Relaxed structures: Sn2Si3

Biaxial strain was applied to Sn2Si3 in the (001) plane. Positive strain is tensile. Indices refer to the conventional cell of the ordered crystal (Cm). On the cubic axes of the simpler crystal in which Si and Sn aren't told apart, (001) is of the type {511}. The atoms and the rest of the lattice relaxed, so that the only stress is the imposed one.

Sn2Si3 (Cm), relaxed in PBEsol:
{"group": "Cm", "cell": {"a": 21.519, "b": 4.153, "c": 5.881, "beta": 105.63}, "sites": [["Si", "2a", 0.0036, 0, 0.5112], ["Si", "2a", 0.0953, 0, 0.3669], ["Si", "2a", 0.1962, 0.5, 0.9656], ["Si", "2a", 0.3052, 0, 0.5711], ["Si", "2a", 0.4039, 0, 0.8649], ["Si", "2a", 0.4957, 0, 0.7185], ["Sn", "2a", 0.0915, 0.5, 0.102], ["Sn", "2a", 0.2005, 0, 0.712], ["Sn", "2a", 0.2999, 0.5, 0.3084], ["Sn", "2a", 0.4083, 0.5, 0.1295]]}

Sn2Si3 (Cm), -1% biaxial strain in the (001) plane, relaxed in PBEsol:
{"group": "Cm", "cell": {"a": 21.304, "b": 4.112, "c": 5.926, "beta": 105.56}, "sites": [["Si", "2a", 0.0034, 0, 0.5109], ["Si", "2a", 0.0954, 0, 0.3669], ["Si", "2a", 0.1963, 0.5, 0.9659], ["Si", "2a", 0.3052, 0, 0.5712], ["Si", "2a", 0.4038, 0, 0.865], ["Si", "2a", 0.4958, 0, 0.7185], ["Sn", "2a", 0.0912, 0.5, 0.1015], ["Sn", "2a", 0.2004, 0, 0.7119], ["Sn", "2a", 0.2998, 0.5, 0.3084], ["Sn", "2a", 0.4085, 0.5, 0.1298]]}

Sn2Si3 (Cm), +1% biaxial strain in the (001) plane, relaxed in PBEsol:
{"group": "Cm", "cell": {"a": 21.713, "b": 4.195, "c": 5.835, "beta": 105.48}, "sites": [["Si", "2a", 0.0045, 0.5, 0.7274], ["Si", "2a", 0.0961, 0.5, 0.057], ["Si", "2a", 0.1948, 0.5, 0.9607], ["Si", "2a", 0.3039, 0, 0.5731], ["Si", "2a", 0.4049, 0.5, 0.1767], ["Si", "2a", 0.4963, 0.5, 0.504], ["Sn", "2a", 0.0919, 0, 0.3128], ["Sn", "2a", 0.2001, 0, 0.7086], ["Sn", "2a", 0.2994, 0.5, 0.3108], ["Sn", "2a", 0.4082, 0, 0.9189]]}

Sn2Si3 (Cm), +2% biaxial strain in the (001) plane, relaxed in PBEsol:
{"group": "Cm", "cell": {"a": 21.865, "b": 4.236, "c": 5.789, "beta": 104.92}, "sites": [["Si", "2a", 0.0046, 0.5, 0.7276], ["Si", "2a", 0.096, 0.5, 0.0567], ["Si", "2a", 0.1948, 0.5, 0.9606], ["Si", "2a", 0.304, 0, 0.5731], ["Si", "2a", 0.4051, 0.5, 0.1771], ["Si", "2a", 0.4962, 0.5, 0.5041], ["Sn", "2a", 0.092, 0, 0.3127], ["Sn", "2a", 0.2, 0, 0.7085], ["Sn", "2a", 0.2993, 0.5, 0.3107], ["Sn", "2a", 0.408, 0, 0.9188]]}

Sn2Si3 (Cm), +2% biaxial strain in the (001) plane, other dimensions held, relaxed in PBEsol:
{"group": "Cm", "cell": {"a": 21.878, "b": 4.236, "c": 5.889, "beta": 105.26}, "sites": [["Si", "2a", 0.0044, 0.5, 0.7279], ["Si", "2a", 0.096, 0.5, 0.0567], ["Si", "2a", 0.1949, 0.5, 0.9605], ["Si", "2a", 0.3038, 0, 0.5727], ["Si", "2a", 0.4052, 0.5, 0.177], ["Si", "2a", 0.4964, 0.5, 0.5035], ["Sn", "2a", 0.0921, 0, 0.3126], ["Sn", "2a", 0.2, 0, 0.709], ["Sn", "2a", 0.2994, 0.5, 0.3112], ["Sn", "2a", 0.4079, 0, 0.9188]]}
